Relaxed structures: MgPt6Al

In MgPt6Al, every Al atom was replaced by Si, Ga or Sn. Each began in the structure of MgPt6Al, and the atoms and the lattice relaxed within its symmetry.

MgPt6Al (P4/mmm), relaxed in LDA (VASP):
{"group": "P4/mmm", "cell": {"a": 3.875, "c": 7.738}, "sites": [["Al", "1b", 0, 0, 0.5], ["Mg", "1a", 0, 0, 0], ["Pt", "1c", 0.5, 0.5, 0], ["Pt", "1d", 0.5, 0.5, 0.5], ["Pt", "4i", 0, 0.5, 0.2547]]}

MgPt6Al (P4/mmm), relaxed in OFR2 (VASP):
{"group": "P4/mmm", "cell": {"a": 3.896, "c": 7.781}, "sites": [["Al", "1b", 0, 0, 0.5], ["Mg", "1a", 0, 0, 0], ["Pt", "1c", 0.5, 0.5, 0], ["Pt", "1d", 0.5, 0.5, 0.5], ["Pt", "4i", 0, 0.5, 0.2549]]}

MgPt6Al (P4/mmm), relaxed in MS2 (VASP):
{"group": "P4/mmm", "cell": {"a": 3.882, "c": 7.754}, "sites": [["Al", "1b", 0, 0, 0.5], ["Mg", "1a", 0, 0, 0], ["Pt", "1c", 0.5, 0.5, 0], ["Pt", "1d", 0.5, 0.5, 0.5], ["Pt", "4i", 0, 0.5, 0.255]]}

MgPt6Al (P4/mmm), relaxed in HSE06 (our DFT code):
{"group": "P4/mmm", "cell": {"a": 3.902, "c": 7.781}, "sites": [["Al", "1b", 0, 0, 0.5], ["Mg", "1a", 0, 0, 0], ["Pt", "1c", 0.5, 0.5, 0], ["Pt", "1d", 0.5, 0.5, 0.5], ["Pt", "4i", 0, 0.5, 0.2554]]}

MgPt6Al (P4/mmm), relaxed in HSE03+SOC (our DFT code):
{"group": "P4/mmm", "cell": {"a": 3.902, "c": 7.786}, "sites": [["Al", "1b", 0, 0, 0.5], ["Mg", "1a", 0, 0, 0], ["Pt", "1c", 0.5, 0.5, 0], ["Pt", "1d", 0.5, 0.5, 0.5], ["Pt", "4i", 0, 0.5, 0.2553]]}

MgPt6Si (P4/mmm), unstable to distortion according to a learned potential, relaxed in PBEsol (our DFT code):
{"group": "P4/mmm", "cell": {"a": 3.884, "c": 7.76}, "sites": [["Mg", "1a", 0, 0, 0], ["Pt", "1c", 0.5, 0.5, 0], ["Pt", "1d", 0.5, 0.5, 0.5], ["Pt", "4i", 0, 0.5, 0.2565], ["Si", "1b", 0, 0, 0.5]]}

MgPt6Si (P4/mmm), unstable to distortion according to a learned potential, relaxed in LDA (VASP):
{"group": "P4/mmm", "cell": {"a": 3.866, "c": 7.728}, "sites": [["Mg", "1a", 0, 0, 0], ["Pt", "1c", 0.5, 0.5, 0], ["Pt", "1d", 0.5, 0.5, 0.5], ["Pt", "4i", 0, 0.5, 0.2556], ["Si", "1b", 0, 0, 0.5]]}

MgPt6Si (P4/mmm), unstable to distortion according to a learned potential, relaxed in OFR2 (VASP):
{"group": "P4/mmm", "cell": {"a": 3.886, "c": 7.771}, "sites": [["Mg", "1a", 0, 0, 0], ["Pt", "1c", 0.5, 0.5, 0], ["Pt", "1d", 0.5, 0.5, 0.5], ["Pt", "4i", 0, 0.5, 0.2558], ["Si", "1b", 0, 0, 0.5]]}

MgPt6Si (P4/mmm), unstable to distortion according to a learned potential, relaxed in MS2 (VASP):
{"group": "P4/mmm", "cell": {"a": 3.871, "c": 7.738}, "sites": [["Mg", "1a", 0, 0, 0], ["Pt", "1c", 0.5, 0.5, 0], ["Pt", "1d", 0.5, 0.5, 0.5], ["Pt", "4i", 0, 0.5, 0.2564], ["Si", "1b", 0, 0, 0.5]]}

MgPt6Si (P4/mmm), unstable to distortion according to a learned potential, relaxed in HSE06 (our DFT code):
{"group": "P4/mmm", "cell": {"a": 3.891, "c": 7.767}, "sites": [["Mg", "1a", 0, 0, 0], ["Pt", "1c", 0.5, 0.5, 0], ["Pt", "1d", 0.5, 0.5, 0.5], ["Pt", "4i", 0, 0.5, 0.257], ["Si", "1b", 0, 0, 0.5]]}

MgPt6Si (P4/mmm), unstable to distortion according to a learned potential, relaxed in HSE03+SOC (our DFT code):
{"group": "P4/mmm", "cell": {"a": 3.893, "c": 7.769}, "sites": [["Mg", "1a", 0, 0, 0], ["Pt", "1c", 0.5, 0.5, 0], ["Pt", "1d", 0.5, 0.5, 0.5], ["Pt", "4i", 0, 0.5, 0.2569], ["Si", "1b", 0, 0, 0.5]]}

MgPt6Ga (P4/mmm), relaxed in LDA (VASP):
{"group": "P4/mmm", "cell": {"a": 3.881, "c": 7.755}, "sites": [["Ga", "1b", 0, 0, 0.5], ["Mg", "1a", 0, 0, 0], ["Pt", "1c", 0.5, 0.5, 0], ["Pt", "1d", 0.5, 0.5, 0.5], ["Pt", "4i", 0, 0.5, 0.2525]]}

MgPt6Ga (P4/mmm), relaxed in OFR2 (VASP):
{"group": "P4/mmm", "cell": {"a": 3.903, "c": 7.801}, "sites": [["Ga", "1b", 0, 0, 0.5], ["Mg", "1a", 0, 0, 0], ["Pt", "1c", 0.5, 0.5, 0], ["Pt", "1d", 0.5, 0.5, 0.5], ["Pt", "4i", 0, 0.5, 0.2524]]}

MgPt6Ga (P4/mmm), relaxed in MS2 (VASP):
{"group": "P4/mmm", "cell": {"a": 3.889, "c": 7.772}, "sites": [["Ga", "1b", 0, 0, 0.5], ["Mg", "1a", 0, 0, 0], ["Pt", "1c", 0.5, 0.5, 0], ["Pt", "1d", 0.5, 0.5, 0.5], ["Pt", "4i", 0, 0.5, 0.253]]}

MgPt6Ga (P4/mmm), relaxed in HSE03+SOC (our DFT code):
{"group": "P4/mmm", "cell": {"a": 3.913, "c": 7.809}, "sites": [["Ga", "1b", 0, 0, 0.5], ["Mg", "1a", 0, 0, 0], ["Pt", "1c", 0.5, 0.5, 0], ["Pt", "1d", 0.5, 0.5, 0.5], ["Pt", "4i", 0, 0.5, 0.2526]]}

MgPt6Sn (P4/mmm), relaxed in LDA (VASP):
{"group": "P4/mmm", "cell": {"a": 3.934, "c": 7.888}, "sites": [["Mg", "1a", 0, 0, 0], ["Pt", "1c", 0.5, 0.5, 0], ["Pt", "1d", 0.5, 0.5, 0.5], ["Pt", "4i", 0, 0.5, 0.2434], ["Sn", "1b", 0, 0, 0.5]]}

MgPt6Sn (P4/mmm), relaxed in OFR2 (VASP):
{"group": "P4/mmm", "cell": {"a": 3.957, "c": 7.936}, "sites": [["Mg", "1a", 0, 0, 0], ["Pt", "1c", 0.5, 0.5, 0], ["Pt", "1d", 0.5, 0.5, 0.5], ["Pt", "4i", 0, 0.5, 0.2432], ["Sn", "1b", 0, 0, 0.5]]}

MgPt6Sn (P4/mmm), relaxed in MS2 (VASP):
{"group": "P4/mmm", "cell": {"a": 3.94, "c": 7.9}, "sites": [["Mg", "1a", 0, 0, 0], ["Pt", "1c", 0.5, 0.5, 0], ["Pt", "1d", 0.5, 0.5, 0.5], ["Pt", "4i", 0, 0.5, 0.2441], ["Sn", "1b", 0, 0, 0.5]]}

MgPt6Sn (P4/mmm), relaxed in HSE06 (our DFT code):
{"group": "P4/mmm", "cell": {"a": 3.963, "c": 7.94}, "sites": [["Mg", "1a", 0, 0, 0], ["Pt", "1c", 0.5, 0.5, 0], ["Pt", "1d", 0.5, 0.5, 0.5], ["Pt", "4i", 0, 0.5, 0.244], ["Sn", "1b", 0, 0, 0.5]]}

MgPt6Sn (P4/mmm), relaxed in HSE03+SOC (our DFT code):
{"group": "P4/mmm", "cell": {"a": 3.964, "c": 7.947}, "sites": [["Mg", "1a", 0, 0, 0], ["Pt", "1c", 0.5, 0.5, 0], ["Pt", "1d", 0.5, 0.5, 0.5], ["Pt", "4i", 0, 0.5, 0.2439], ["Sn", "1b", 0, 0, 0.5]]}

MgPt6Sn (P4/mmm), held on the lattice of MgPt6Al, relaxed in r2SCAN (our DFT code):
{"group": "P4/mmm", "cell": {"a": 3.911, "c": 7.807}, "sites": [["Mg", "1a", 0, 0, 0], ["Pt", "1c", 0.5, 0.5, 0], ["Pt", "1d", 0.5, 0.5, 0.5], ["Pt", "4i", 0, 0.5, 0.2434], ["Sn", "1b", 0, 0, 0.5]]}

MgPt6Sn (P4/mmm), held on the lattice of MgPt6Al, relaxed in PBEsol (our DFT code):
{"group": "P4/mmm", "cell": {"a": 3.894, "c": 7.776}, "sites": [["Mg", "1a", 0, 0, 0], ["Pt", "1c", 0.5, 0.5, 0], ["Pt", "1d", 0.5, 0.5, 0.5], ["Pt", "4i", 0, 0.5, 0.2434], ["Sn", "1b", 0, 0, 0.5]]}

MgPt6Sn (P4/mmm), held on the lattice of MgPt6Al, relaxed in LDA (VASP):
{"group": "P4/mmm", "cell": {"a": 3.875, "c": 7.738}, "sites": [["Mg", "1a", 0, 0, 0], ["Pt", "1c", 0.5, 0.5, 0], ["Pt", "1d", 0.5, 0.5, 0.5], ["Pt", "4i", 0, 0.5, 0.243], ["Sn", "1b", 0, 0, 0.5]]}

MgPt6Sn (P4/mmm), held on the lattice of MgPt6Al, relaxed in OFR2 (VASP):
{"group": "P4/mmm", "cell": {"a": 3.896, "c": 7.781}, "sites": [["Mg", "1a", 0, 0, 0], ["Pt", "1c", 0.5, 0.5, 0], ["Pt", "1d", 0.5, 0.5, 0.5], ["Pt", "4i", 0, 0.5, 0.243], ["Sn", "1b", 0, 0, 0.5]]}

MgPt6Sn (P4/mmm), held on the lattice of MgPt6Al, relaxed in MS2 (VASP):
{"group": "P4/mmm", "cell": {"a": 3.882, "c": 7.753}, "sites": [["Mg", "1a", 0, 0, 0], ["Pt", "1c", 0.5, 0.5, 0], ["Pt", "1d", 0.5, 0.5, 0.5], ["Pt", "4i", 0, 0.5, 0.2437], ["Sn", "1b", 0, 0, 0.5]]}

MgPt6Sn (P4/mmm), held on the lattice of MgPt6Al, relaxed in HSE06 (our DFT code):
{"group": "P4/mmm", "cell": {"a": 3.902, "c": 7.781}, "sites": [["Mg", "1a", 0, 0, 0], ["Pt", "1c", 0.5, 0.5, 0], ["Pt", "1d", 0.5, 0.5, 0.5], ["Pt", "4i", 0, 0.5, 0.2436], ["Sn", "1b", 0, 0, 0.5]]}

MgPt6Sn (P4/mmm), held on the lattice of MgPt6Al, relaxed in HSE03+SOC (our DFT code):
{"group": "P4/mmm", "cell": {"a": 3.902, "c": 7.786}, "sites": [["Mg", "1a", 0, 0, 0], ["Pt", "1c", 0.5, 0.5, 0], ["Pt", "1d", 0.5, 0.5, 0.5], ["Pt", "4i", 0, 0.5, 0.2436], ["Sn", "1b", 0, 0, 0.5]]}
